Relaxed structures from a DFT study of B on Ti's site in BaTiO3 (P4mm)

They can include metastable forms and reference structures, such as a clean host or a free molecule. Learned potentials proposed many of the starting structures, and made any amorphous part.

A periodic cell (BBa12O36Ti11, charge +2, net moment 1 μB), relaxed in HSE06:
60
Lattice="-3.972 -7.944 -4.1134 3.972 -7.944 4.1134 -7.944 3.972 4.1134" pbc="T T T"
Ti -6.161 -5.998 -2.122
O -2.644 -6.512 -1.987
O -7.944 -5.997 -1.985
O -3.82 -5.958 -1.988
O -3.903 -9.866 -1.942
O -5.941 -7.976 -1.949
Ba -7.944 -3.959 -0.024
Ba -3.912 -4.003 -0.036
O -1.954 -9.92 0.067
Ba -4.013 -7.981 0.071
O -5.943 -5.95 0.107
O -5.901 -2.016 0.102
O -1.959 -13.971 0.193
O -5.951 -9.94 0.202
O -9.957 -5.957 0.197
O -1.929 -2.048 0.179
O -1.957 -5.967 0.326
B -9.43 -1.504 1.455
Ti -2.019 -9.944 1.916
Ti -5.957 -5.991 1.931
O -8.164 -1.98 1.924
Ti -5.859 -2.036 1.888
Ti -6.028 -10.011 2.012
Ti -9.924 -6.262 1.991
Ti -1.974 -5.937 2.034
Ti -1.9 -2.003 1.965
O -1.931 -11.995 2.11
O -7.912 -9.962 2.148
O -3.868 -9.952 2.063
O 0.118 -10.025 2.086
O -1.911 -8.025 2.119
O 2.011 -7.997 2.096
O -5.968 -7.865 2.078
O -8.031 -5.882 2.112
O -3.989 -5.928 2.124
O 1.998 -4.051 2.11
O -6.004 -3.918 2.098
O -3.991 -2.009 2.094
O -5.975 -0.017 2.129
O -5.942 -11.908 2.168
O 0.06 -6.003 2.181
O -1.925 -3.953 2.189
Ba -3.872 -7.901 3.948
Ba -7.999 -3.943 4.035
Ba -8 -0.11 3.994
Ba -7.916 -7.999 4.104
Ba 0.021 -8.018 4.065
Ba -3.971 -3.973 4.064
Ba -0.031 -3.996 4.141
Ba -3.971 -0.073 4.088
O -5.787 -9.785 4.192
O -5.958 -5.93 4.184
O -1.972 -5.974 4.293
O -5.995 -2.038 4.265
Ti -5.99 -6.007 5.95
O -5.823 -8.092 5.987
Ti -2.086 -6.039 6.089
Ti -6.017 -2.13 6.059
O -3.95 -5.975 6.219
Ba -3.991 -4.037 8.174

A periodic cell (BBa12O36Ti11, charge +1), relaxed in HSE06:
60
Lattice="-3.972 -7.944 -4.1134 3.972 -7.944 4.1134 -7.944 3.972 4.1134" pbc="T T T"
Ti -6.086 -5.995 -2.17
O -5.945 -7.989 -1.974
O -2.662 -6.566 -2.034
O -7.912 -6.011 -1.978
O -3.956 -5.938 -2.036
O -3.896 -9.873 -1.942
Ba -3.899 -4.06 -0.094
Ba -3.986 -7.907 0.016
Ba -11.889 -3.973 0.012
Ba -7.93 -3.966 -0.023
O -2.012 -13.965 0.135
Ba -3.999 -11.93 0.052
O -1.954 -9.9 0.064
O -5.957 -5.942 0.148
O -5.894 -2.03 0.11
O -5.94 -9.925 0.211
O -9.949 -5.966 0.192
O -1.924 -2.068 0.182
O -1.946 -5.935 0.371
B -9.566 -1.613 1.467
Ti -2.023 -9.927 1.916
O -8.241 -2.038 1.903
Ti -5.832 -2.049 1.9
Ti -6.017 -9.973 2.036
Ti -9.921 -6.27 1.989
Ti -5.952 -5.986 1.953
Ti -1.888 -2.012 1.968
O -1.944 -11.978 2.087
O -7.907 -9.96 2.143
O 0.113 -10.016 2.097
O -3.859 -9.945 2.071
O -1.918 -8.019 2.14
O 2.017 -7.994 2.11
O -5.982 -7.86 2.083
O -8.045 -5.874 2.129
Ti -1.978 -5.938 2.069
O 2.001 -4.048 2.111
O -6.005 -3.922 2.13
O -3.984 -2.018 2.102
O -5.978 -0.042 2.139
O -5.932 -11.926 2.167
O 0.061 -6.001 2.191
O -3.991 -5.932 2.156
O -1.922 -3.946 2.225
Ba -3.899 -7.941 4.01
Ba -8.015 -3.911 4.028
Ba -8.006 -0.135 3.971
O -5.811 -9.754 4.11
Ba -7.924 -8.015 4.125
Ba 0.022 -8.016 4.077
Ba -3.969 -3.968 4.097
Ba -3.947 -0.064 4.079
O -5.962 -5.937 4.205
O -1.965 -5.979 4.311
O -5.998 -2.041 4.272
O -5.876 -8.11 5.989
Ti -5.988 -6.023 5.971
Ti -2.066 -6.018 6.11
Ti -6.022 -2.138 6.077
O -3.943 -5.993 6.23

A periodic cell (BBa12O36Ti11, charge -1), relaxed in HSE06:
60
Lattice="-3.972 -7.944 -4.1134 3.972 -7.944 4.1134 -7.944 3.972 4.1134" pbc="T T T"
B -2.587 -6.57 -2.608
Ti -6.026 -5.967 -2.173
O -2.094 -7.79 -2.11
O -3.791 -6.075 -2.096
O -1.957 -11.854 -1.998
O -3.922 -9.923 -2.001
O -5.915 -7.917 -1.983
O -7.86 -5.926 -1.992
Ba -3.893 -4.034 -0.118
Ba -3.959 -11.894 -0.009
Ba -7.928 -7.928 -0.022
Ba -3.95 -7.911 -0.021
Ba -7.969 -3.93 0.011
O -1.969 -13.896 0.134
O -9.944 -5.97 0.105
O -5.863 -2.003 0.082
O -5.922 -9.908 0.161
O -1.998 -9.882 0.152
O -5.901 -5.97 0.156
O -1.991 -1.962 0.153
O -1.985 -5.955 0.324
Ti -5.992 -9.94 1.942
Ti -9.98 -6.041 1.91
Ti -5.932 -2.006 1.915
Ti -2 -9.888 1.98
Ti -5.963 -5.931 1.986
Ti -2.011 -1.997 1.956
O -5.923 -11.895 2.121
O -1.894 -11.944 2.118
O 2.001 -11.654 2.108
O -7.903 -9.919 2.115
O -0.012 -9.849 2.076
O 1.994 -7.861 2.101
Ti -2.037 -5.958 2.053
O -7.952 -5.889 2.091
O 0.054 -5.928 2.149
O -5.867 -3.987 2.091
O -7.667 -1.965 2.118
O -5.863 0.061 2.095
O -3.952 -9.942 2.172
O -5.954 -7.959 2.171
O -1.991 -7.955 2.186
O -3.968 -5.978 2.195
O -1.96 -3.938 2.173
O -3.865 -1.962 2.163
Ba -8.029 -3.882 3.98
Ba -8.032 -0.076 3.98
Ba -7.923 -7.981 4.117
Ba -0.011 -7.941 4.083
Ba -3.982 -3.962 4.075
Ba -4.077 -8.041 4.181
O -5.996 -5.888 4.165
O -1.943 -5.939 4.255
O -5.918 -1.953 4.262
O -6.075 -10.057 4.428
Ti -6.056 -5.956 5.993
Ti -2.046 -5.979 6.058
Ti -6.005 -2.018 6.055
O -3.912 -5.913 6.166
Ba -4.08 -4.069 8.063

A periodic cell (BBa12O36Ti11, net moment 1 μB), relaxed in HSE06:
60
Lattice="-3.972 -7.944 -4.1134 3.972 -7.944 4.1134 -7.944 3.972 4.1134" pbc="T T T"
Ti -6.105 -5.959 -2.153
O -2.053 -7.797 -2.105
O -3.636 -6.07 -2.103
O -1.972 -11.86 -2.011
O -3.915 -9.903 -1.993
O -5.864 -7.877 -1.966
O -7.895 -5.929 -1.997
Ba -3.899 -3.996 -0.071
Ba -7.919 -3.957 -0.019
O -5.932 -9.917 0.147
Ba -3.97 -7.954 0.066
O -9.955 -5.966 0.099
O -5.896 -5.96 0.13
O -5.873 -2 0.081
O -1.952 -13.886 0.154
O -1.998 -9.893 0.159
O -1.986 -1.951 0.157
O -2.006 -5.972 0.322
B -10.396 -2.628 1.503
Ti -6.005 -9.953 1.925
Ti -9.988 -6.065 1.898
Ti -5.957 -1.997 1.916
Ti -1.995 -9.884 1.989
Ti -5.957 -5.925 1.98
Ti -2.011 -2.003 1.961
O -1.877 -11.965 2.132
O -5.937 -11.887 2.138
O 1.964 -11.669 2.094
O -7.905 -9.912 2.122
O -0.02 -9.845 2.08
O 1.984 -7.858 2.101
Ti -2.035 -5.961 2.05
O -7.954 -5.893 2.077
O -5.87 -3.985 2.081
O -7.694 -1.98 2.102
O -5.893 0.061 2.096
O -3.958 -9.946 2.166
O -5.956 -7.958 2.154
O -2.001 -7.957 2.189
O -3.978 -5.974 2.188
O 0.042 -5.931 2.15
O -1.96 -3.931 2.159
O -3.861 -1.935 2.152
Ba -8.018 -3.897 3.999
Ba -8.053 -0.086 3.973
Ba -7.96 -7.909 4.055
Ba -0.024 -7.943 4.082
Ba -3.994 -3.962 4.068
Ba -0.001 -3.953 4.096
Ba -3.971 0.003 4.094
Ba -4.071 -8.019 4.159
O -6.006 -5.886 4.158
O -1.968 -5.934 4.264
O -5.931 -1.958 4.257
O -6.05 -10.037 4.438
Ti -6.064 -5.964 5.988
Ti -2.086 -5.983 6.065
Ti -6.015 -2.028 6.05
O -3.943 -5.915 6.17
Ba -4.098 -4.06 8.069

A periodic cell (BBa12O36Ti11, charge +3), relaxed in DD-RSH-CAM:
60
Lattice="-3.972 -7.944 -4.1134 3.972 -7.944 4.1134 -7.944 3.972 4.1134" pbc="T T T"
O -2.396 -5.484 -2.395
Ti -6.203 -5.962 -2.228
O -3.942 -9.861 -2.052
O -5.931 -7.8 -2.066
O -3.739 -5.789 -2.11
O -1.981 -11.861 -2.048
O -2.066 -4.17 -2.019
O -1.842 -7.821 -1.904
Ba -3.975 -7.918 -0.132
O -1.798 -6.169 -0.088
Ba -3.99 -3.98 -0.056
Ba -7.978 -3.955 -0.016
O -2.022 -13.838 0.091
O -1.999 -9.954 0.141
O -5.974 -5.943 0.071
O -1.96 -1.962 0.053
O -9.918 -5.888 0.164
O -6.035 -1.991 0.174
Ti -5.994 -9.938 1.725
Ti -2.065 -10.026 1.918
Ti -1.987 -6.125 1.851
Ti -9.951 -5.993 1.927
Ti -6.02 -6.001 1.854
Ti -5.899 -2.062 1.943
Ti -1.949 -2.064 1.867
O -3.834 -5.964 1.956
O -1.949 -3.885 1.977
O -4.01 -1.967 2.037
O -2.009 -11.884 2.109
O -5.975 -11.821 2.092
O -7.875 -9.875 2.127
O -4 -9.906 2.099
O 0.037 -9.925 2.123
O -5.922 -7.945 2.084
O -1.953 -7.912 2.085
O 2.019 -7.935 2.107
O -7.882 -5.973 2.076
O 0.04 -5.948 2.069
O -5.916 -3.992 2.09
O -6.01 0.033 2.098
O -8.057 -2.158 2.234
B -9.355 -2.565 2.623
Ba -3.97 -4.011 3.988
Ba -0.05 -3.992 3.999
Ba -7.952 -0.049 4.017
Ba -4.014 0.004 4.013
Ba -7.947 -11.854 4.1
Ba -0.057 -7.965 4.065
Ba -7.966 -7.895 4.054
Ba -4.003 -7.943 4.067
O -2.008 -1.97 4.083
O -2.038 -5.96 4.224
Ba -7.805 -4.132 4.158
O -5.897 -5.981 4.31
O -5.918 -1.983 4.27
Ti -2.111 -5.999 6.014
Ti -5.985 -1.922 6.045
Ti -5.986 -5.776 6.109
O -3.977 -5.968 6.245
O -0.045 -5.929 6.165

A periodic cell (BBa12O36Ti11, charge +2, net moment 1 μB), relaxed in DD-RSH-CAM:
60
Lattice="-3.972 -7.944 -4.1134 3.972 -7.944 4.1134 -7.944 3.972 4.1134" pbc="T T T"
Ti -6.169 -5.997 -2.113
O -2.664 -6.499 -1.986
O -7.953 -5.999 -1.977
O -3.826 -5.953 -1.996
O -3.904 -9.872 -1.933
O -5.935 -7.976 -1.943
Ba -7.942 -3.961 -0.017
Ba -3.91 -4.004 -0.04
O -1.954 -9.934 0.074
Ba -4.012 -7.979 0.073
O -5.949 -5.949 0.117
O -5.891 -2.015 0.101
O -1.964 -13.98 0.214
O -5.949 -9.944 0.217
O -9.968 -5.969 0.207
O -1.921 -2.046 0.207
O -1.954 -5.959 0.344
B -9.434 -1.491 1.426
Ti -2.016 -9.941 1.917
Ti -5.948 -5.996 1.938
O -8.187 -1.97 1.903
Ti -5.843 -2.038 1.881
Ti -6.027 -10.017 2.02
Ti -9.925 -6.276 1.989
Ti -1.963 -5.928 2.037
Ti -1.89 -2.005 1.978
O -1.934 -11.999 2.115
O -3.852 -9.953 2.071
O 0.136 -10.03 2.076
O -1.91 -8.027 2.116
O 2.014 -8.003 2.088
O -5.972 -7.852 2.079
O -8.046 -5.89 2.113
O -3.989 -5.923 2.123
O 1.997 -4.064 2.115
O -6.012 -3.905 2.094
O -3.993 -2.011 2.097
O -5.979 -0.014 2.123
O -5.941 -11.903 2.172
O -7.904 -9.965 2.15
O 0.064 -6.005 2.182
O -1.925 -3.956 2.197
Ba -3.867 -7.906 3.939
Ba -8.009 -3.936 4.027
Ba -8.006 -0.11 3.979
Ba -7.929 -8.002 4.1
Ba 0.028 -8.023 4.06
Ba -3.967 -3.968 4.06
Ba -3.963 -0.076 4.091
O -5.796 -9.778 4.176
O -5.958 -5.918 4.171
Ba -0.027 -3.997 4.154
O -1.968 -5.972 4.293
O -5.995 -2.035 4.279
Ti -5.981 -5.995 5.929
O -5.828 -8.088 5.957
Ti -2.08 -6.046 6.079
Ti -6.019 -2.123 6.059
O -3.947 -5.98 6.209
Ba -3.997 -4.046 8.166

A periodic cell (BBa12O36Ti11, charge +1), relaxed in DD-RSH-CAM:
60
Lattice="-3.972 -7.944 -4.1134 3.972 -7.944 4.1134 -7.944 3.972 4.1134" pbc="T T T"
Ti -6.083 -5.993 -2.176
O -3.983 -5.91 -2.051
O -5.932 -7.988 -1.975
O -2.7 -6.53 -2.043
O -7.909 -6.013 -1.976
O -3.901 -9.878 -1.939
Ba -3.891 -4.063 -0.107
Ba -3.978 -7.907 0.01
Ba -11.891 -3.978 0.005
Ba -7.927 -3.965 -0.013
O -2.02 -13.97 0.138
Ba -4.002 -11.928 0.061
O -1.961 -9.914 0.077
O -5.879 -2.031 0.12
O -5.932 -9.924 0.228
O -9.96 -5.978 0.194
O -5.954 -5.935 0.167
O -1.91 -2.066 0.203
O -1.953 -5.944 0.396
B -9.597 -1.606 1.457
Ti -2.028 -9.923 1.92
Ti -5.791 -2.052 1.904
O -8.299 -2.041 1.895
Ti -9.921 -6.276 1.983
Ti -5.926 -5.993 1.967
Ti -1.868 -2.017 1.975
O -1.954 -11.982 2.085
O -7.902 -9.963 2.14
Ti -6.027 -9.983 2.052
O 0.131 -10.011 2.088
O -3.848 -9.942 2.081
O -1.918 -8.02 2.145
O 2.022 -8.002 2.102
O -5.976 -7.849 2.084
O -8.064 -5.882 2.125
Ti -1.969 -5.934 2.081
O 2 -4.06 2.112
O -6.003 -3.905 2.131
O -3.973 -2.019 2.111
O -5.973 -0.043 2.135
O -5.932 -11.924 2.169
O 0.062 -6.01 2.186
O -3.987 -5.931 2.165
O -1.918 -3.952 2.231
Ba -8.014 -0.141 3.948
Ba -3.893 -7.952 4.014
Ba -8.029 -3.914 4.008
O -5.837 -9.758 4.1
Ba -7.933 -8.008 4.114
Ba 0.034 -8.023 4.074
Ba -3.956 -3.965 4.102
Ba -3.93 -0.056 4.084
O -5.961 -5.921 4.191
O -1.958 -5.983 4.315
O -5.994 -2.038 4.281
Ti -5.987 -6.014 5.949
O -5.888 -8.099 5.967
Ti -2.059 -6.028 6.107
Ti -6.028 -2.134 6.077
O -3.935 -5.997 6.217

A periodic cell (BBa12O36Ti11, charge -1), relaxed in DD-RSH-CAM:
60
Lattice="-3.972 -7.944 -4.1134 3.972 -7.944 4.1134 -7.944 3.972 4.1134" pbc="T T T"
B -2.602 -6.588 -2.609
Ti -6.03 -5.971 -2.177
O -2.108 -7.801 -2.118
O -3.796 -6.091 -2.102
O -1.956 -11.856 -1.997
O -3.923 -9.931 -1.998
O -5.922 -7.918 -1.98
O -7.854 -5.927 -1.997
Ba -3.884 -4.038 -0.129
Ba -3.957 -11.889 -0.008
Ba -7.926 -7.928 -0.025
Ba -3.948 -7.908 -0.022
Ba -7.97 -3.933 0.01
O -1.97 -13.895 0.14
O -9.944 -5.979 0.109
O -5.852 -2.006 0.079
O -5.92 -9.906 0.161
O -2.003 -9.881 0.174
O -5.9 -5.973 0.174
O -1.99 -1.961 0.169
O -1.986 -5.954 0.347
Ti -5.998 -9.943 1.932
Ti -9.987 -6.051 1.904
Ti -5.914 -2.013 1.902
Ti -2.003 -9.88 1.987
Ti -5.959 -5.928 1.992
Ti -2.01 -1.999 1.959
O -1.889 -11.954 2.116
O -5.921 -11.893 2.115
O 2.002 -11.613 2.101
O -7.9 -9.92 2.114
O -0.013 -9.84 2.07
O 1.997 -7.858 2.1
Ti -2.043 -5.961 2.071
O -7.956 -5.886 2.084
O -5.863 -3.989 2.087
O -7.635 -1.962 2.114
O -5.861 0.067 2.083
O -3.954 -9.942 2.178
O -5.954 -7.967 2.176
O -1.995 -7.957 2.193
O -3.969 -5.976 2.201
O 0.061 -5.929 2.153
O -1.963 -3.936 2.179
O -3.867 -1.961 2.163
Ba -8.039 -3.871 3.967
Ba -8.036 -0.08 3.971
Ba -7.923 -7.982 4.117
Ba -0.007 -7.939 4.081
Ba -3.98 -3.957 4.074
Ba -4.082 -8.041 4.19
O -6.004 -5.877 4.156
O -1.936 -5.934 4.256
O -5.917 -1.953 4.274
O -6.087 -10.073 4.436
Ti -6.07 -5.929 5.974
Ti -2.04 -5.979 6.054
Ti -6.01 -2.013 6.055
O -3.898 -5.911 6.157
Ba -4.081 -4.075 8.059

A periodic cell (BBa12O36Ti11, net moment 1 μB), relaxed in DD-RSH-CAM:
60
Lattice="-3.972 -7.944 -4.1134 3.972 -7.944 4.1134 -7.944 3.972 4.1134" pbc="T T T"
O -3.545 -6.073 -2.091
Ti -6.143 -5.957 -2.135
O -1.973 -11.864 -2.007
O -3.914 -9.905 -1.987
O -5.865 -7.86 -1.953
O -7.915 -5.926 -1.999
Ba -3.9 -3.984 -0.063
Ba -7.917 -3.955 -0.018
O -5.932 -9.915 0.15
Ba -3.978 -7.963 0.079
O -9.965 -5.978 0.097
O -5.894 -5.963 0.138
O -5.867 -2 0.083
O -1.952 -13.883 0.182
O -1.997 -9.893 0.182
O -1.987 -1.946 0.181
O -2.016 -5.974 0.344
B -10.323 -2.663 1.461
Ti -6.014 -9.961 1.923
Ti -9.996 -6.074 1.883
Ti -5.945 -1.995 1.909
Ti -1.994 -9.877 1.998
Ti -5.958 -5.923 1.978
O -9.977 -3.851 1.985
Ti -2.009 -1.999 1.971
O -1.874 -11.98 2.14
O -5.947 -11.888 2.124
O 1.951 -11.632 2.089
O -7.908 -9.913 2.123
O -0.025 -9.832 2.08
O 1.981 -7.855 2.102
Ti -2.046 -5.965 2.066
O -7.956 -5.907 2.07
O -5.87 -3.986 2.075
O -7.666 -1.977 2.103
O -5.899 0.065 2.087
O -3.958 -9.947 2.156
O -5.951 -7.965 2.155
O -2.01 -7.96 2.191
O -3.985 -5.973 2.192
O 0.043 -5.931 2.154
O -1.966 -3.923 2.163
O -3.863 -1.934 2.151
Ba -7.963 -7.907 4.046
Ba -8.022 -3.885 3.985
Ba -8.066 -0.092 3.962
Ba -0.024 -7.937 4.078
Ba -3.995 -3.959 4.068
Ba -0.005 -3.948 4.092
Ba -3.97 -0.002 4.098
Ba -4.078 -8.024 4.169
O -6.02 -5.879 4.15
O -1.973 -5.933 4.26
O -5.932 -1.959 4.267
O -6.023 -10.06 4.404
Ti -6.077 -5.942 5.971
Ti -6.023 -2.023 6.049
Ti -2.091 -5.981 6.056
O -3.943 -5.912 6.165
Ba -4.11 -4.059 8.068

A periodic cell (BBa12O36Ti11, charge +1), relaxed in r2SCAN:
60
Lattice="-3.972 -7.944 -4.1134 3.972 -7.944 4.1134 -7.944 3.972 4.1134" pbc="T T T"
Ti -6.064 -5.994 -2.148
O -3.911 -9.865 -1.961
O -5.948 -7.983 -1.978
O -2.635 -6.606 -2.028
O -7.921 -6.006 -1.984
O -3.959 -5.955 -2.037
Ba -0.075 -7.908 -0.076
Ba -3.896 -4.051 -0.067
Ba -3.989 -11.93 0.049
O -1.964 -9.911 0.044
Ba -3.958 -7.914 0.019
Ba -11.9 -3.973 0.008
Ba -7.937 -3.973 -0.016
O -2.007 -13.955 0.111
O -5.963 -5.945 0.113
O -1.939 -2.054 0.149
O -5.911 -2.028 0.089
O -5.936 -9.922 0.165
O -9.949 -5.949 0.165
O -1.95 -5.944 0.359
B -9.555 -1.63 1.505
Ti -2.011 -9.93 1.947
O -8.236 -2.047 1.919
Ti -5.853 -2.042 1.924
Ti -9.918 -6.225 2.013
Ti -5.933 -5.984 1.97
Ti -1.899 -2.004 1.994
O -1.946 -11.973 2.093
O -7.928 -9.957 2.121
Ti -5.997 -9.969 2.056
O 0.083 -10.01 2.093
O -3.888 -9.944 2.061
O -1.918 -8.007 2.137
O 2.005 -8.012 2.096
O -5.974 -7.876 2.07
O -8.028 -5.876 2.109
Ti -1.962 -5.929 2.088
O 1.994 -4.042 2.099
O -6.007 -3.935 2.12
O -3.99 -2.017 2.102
O -5.979 -0.034 2.134
O -5.933 -11.92 2.154
O 0.051 -5.999 2.179
O -3.988 -5.931 2.151
O -1.928 -3.948 2.214
Ba -3.896 -7.932 4.027
Ba -8.003 -0.108 4.01
O -5.821 -9.784 4.104
Ba -7.923 -8.005 4.118
Ba 0.032 -8.015 4.099
Ba -3.957 -3.97 4.11
Ba -3.953 -0.057 4.099
O -5.958 -5.945 4.196
O -5.995 -2.034 4.233
O -1.954 -5.977 4.293
O -5.884 -8.134 6.015
Ti -5.981 -6.042 6.004
Ti -2.046 -6.017 6.132
Ti -6.006 -2.132 6.088
O -3.955 -5.984 6.226
